Orthorhombic TaWAs4 from first principles

TaWAs4 was derived from TaWSi4 (Cmmm; itself made from WSi2 by substitution) by replacing Si by As.

The geometry is from PBEsol (GPAW, 500 eV cutoff) under symmetry constraints. Values from the machine-learned potential PET-OMAD-S and PBE (VASP) follow a separate relaxation.

Computing times, on virtual CPUs of a shared server
Method | k-points | One run
PBEsol (GPAW) | 9×9×8 | 2.8 min on 2 CPUs
PBE (VASP) | 9×9×8 | not given
PET-OMAD-S | n/a | under 1 s on 1 CPU
One run is the wall time to compute the 6-atom cell from scratch, at fixed geometry with those k-points, plus any analysis of its bands, orbitals and charges, which differs between methods.

The density of states is a broadened average over interpolated bands, and can be 20% or more from the value at the Fermi level itself.

Orthorhombic, Cmmm (No. 65), with a = 4.779 Å, b = 8.439 Å, c = 4.778 Å
As 4i (0, 0.337, 0), 4j (0, 0.163, 1/2)
Ta 2a (0, 0, 0)
W 2c (0, 1/2, 1/2)

At 0 K, PET-OMAD-S finds no imaginary vibration in a supercell of 48 atoms.

Property | PBEsol | PET-OMAD-S | PBE
Formation energy (eV/atom) | −0.066 | −0.031 | 0.025
Volume per atom (Å³) | 16.06 | 16.07 | 16.62
Bulk modulus (GPa) | n/a | 151 | n/a
Density of states at E_F (states/eV per atom) | 0.47 | n/a | 0.49

It has no band gap in PBEsol, and the states at the Fermi level are mainly W d, As p and Ta d.